Relaxed structures: Cu2GeS3

In Cu2GeS3, one S atom in 12 (site 1 of 3) was replaced by P or Se. All runs used one cell of 24 atoms, in which the atoms and the lattice relaxed.

Cu2GeS3 (Fdd2), relaxed in PBEsol (Quantum ESPRESSO):
{"group": "Fdd2", "cell": {"a": 7.409, "b": 22.227, "c": 10.438}, "sites": [["Cu", "8a", 0, 0, 0.0012], ["Cu", "8a", 0, 0, 0.5049], ["Cu", "16b", 0.0052, 0.3316, 0.006], ["Ge", "16b", 0.0159, 0.1681, 0.0047], ["S", "16b", 0.0014, 0.4182, 0.6326], ["S", "16b", 0.0026, 0.2513, 0.6301], ["S", "16b", 0.003, 0.084, 0.6247]]}

P substituting for S (site 1 of 3) in Cu2GeS3 (Fdd2), 1 in 12, relaxed in r2SCAN (VASP):
24
Lattice="-3.747 0.0005 -5.2484 3.7149 -0.0087 -5.2255 -3.7171 -11.2327 -0.0202" pbc="T T T"
S -1.898 -7.493 -9.251
S -1.873 -3.761 -9.257
Ge -2.001 -9.408 -7.916
Cu -1.869 -5.615 -7.889
Ge -1.688 -1.829 -7.857
S -3.752 -9.32 -6.559
S 0.006 -5.691 -6.579
S -3.762 -5.547 -6.605
P 0.066 -1.902 -6.481
Cu -0.087 -3.792 -5.357
Ge -0.121 -7.489 -5.296
Cu -3.682 -7.419 -5.32
Ge -3.658 -3.749 -5.309
Cu -0.035 -0.019 -5.334
Cu 3.696 -0.032 -5.221
S -5.576 -11.191 -4.007
S -1.885 -3.723 -3.957
S 1.808 -0.055 -3.951
S -1.87 -7.508 -3.939
Cu -1.81 -9.42 -2.699
Cu -1.869 -5.605 -2.698
Cu -1.948 -1.836 -2.696
S -3.746 -9.397 -1.408
S 0.009 -1.863 -1.41

P substituting for S (site 1 of 3) in Cu2GeS3 (Fdd2), 1 in 12, relaxed in PBEsol (Quantum ESPRESSO):
24
Lattice="-3.7174 0.0003 -5.2253 3.6825 -0.0082 -5.2003 -3.6873 -11.1389 -0.0209" pbc="T T T"
S -1.867 -7.407 -9.208
S -1.89 -3.748 -9.209
Ge -1.988 -9.334 -7.887
Cu -1.859 -5.572 -7.848
Ge -1.674 -1.813 -7.821
S 0 -5.609 -6.565
S -3.738 -5.529 -6.591
S -3.749 -9.243 -6.519
P 0.086 -1.886 -6.438
Cu -3.658 -7.366 -5.291
Ge -0.122 -7.422 -5.278
Cu -0.077 -3.764 -5.304
Ge -3.634 -3.723 -5.287
Cu -0.024 -0.004 -5.299
Cu 3.666 -0.033 -5.205
S -5.531 -11.127 -4.018
S -1.88 -7.443 -3.91
S -1.855 -3.695 -3.923
S 1.796 -0.03 -3.948
Cu -1.802 -9.332 -2.682
Cu -1.856 -5.562 -2.683
Cu -1.916 -1.818 -2.69
S -3.696 -9.342 -1.405
S -0.014 -1.827 -1.409

Se substituting for S (site 1 of 3) in Cu2GeS3 (Fdd2), 1 in 12, relaxed in r2SCAN (VASP):
24
Lattice="-3.7554 0.0002 -5.2696 3.746 -0.0003 -5.2629 -3.7499 -11.2545 -0.0035" pbc="T T T"
S -1.909 -7.492 -9.306
S -1.866 -3.785 -9.301
Ge -1.778 -1.851 -7.978
Ge -2.018 -9.394 -7.948
Cu -1.888 -5.637 -7.916
S -3.771 -9.314 -6.609
S 0.005 -5.729 -6.629
S -3.781 -5.562 -6.63
Se 0.045 -1.886 -6.544
Cu -3.748 -11.114 -5.255
Ge -0.137 -7.5 -5.316
Cu -3.721 -7.433 -5.331
Cu -0.041 -3.918 -5.277
Ge -3.635 -3.78 -5.328
S -5.622 -11.169 -4
S -1.887 -7.524 -3.968
S -1.893 -3.762 -3.964
S 1.862 -0.042 -3.982
Cu -1.82 -1.831 -2.776
Cu -1.855 -9.415 -2.695
Cu -1.882 -5.643 -2.678
S -3.781 -9.402 -1.406
S 0.018 -1.862 -1.411
Cu -0.006 -0.01 -0.023

Se substituting for S (site 1 of 3) in Cu2GeS3 (Fdd2), 1 in 12, relaxed in PBEsol (Quantum ESPRESSO):
24
Lattice="-3.7284 0.0004 -5.248 3.7186 0.0005 -5.241 -3.7237 -11.1612 -0.0026" pbc="T T T"
S -1.87 -7.407 -9.261
S -1.877 -3.776 -9.258
Ge -1.997 -9.32 -7.913
Cu -1.876 -5.589 -7.875
Ge -1.774 -1.83 -7.949
S -3.768 -9.238 -6.57
S 0.004 -5.651 -6.618
S -3.755 -5.547 -6.617
Se 0.062 -1.867 -6.508
Cu -3.697 -7.38 -5.302
Ge -0.129 -7.433 -5.293
Cu -0.045 -3.878 -5.251
Ge -3.614 -3.752 -5.307
Cu -3.721 -11.023 -5.235
S -5.582 -11.105 -4.002
S 1.852 -0.01 -3.985
S -1.897 -7.456 -3.939
S -1.858 -3.736 -3.932
Cu -1.812 -1.82 -2.767
Cu -1.841 -9.329 -2.684
Cu -1.868 -5.597 -2.666
S -3.727 -9.346 -1.396
S -0.007 -1.824 -1.405
Cu -0.002 -0.009 -0.023
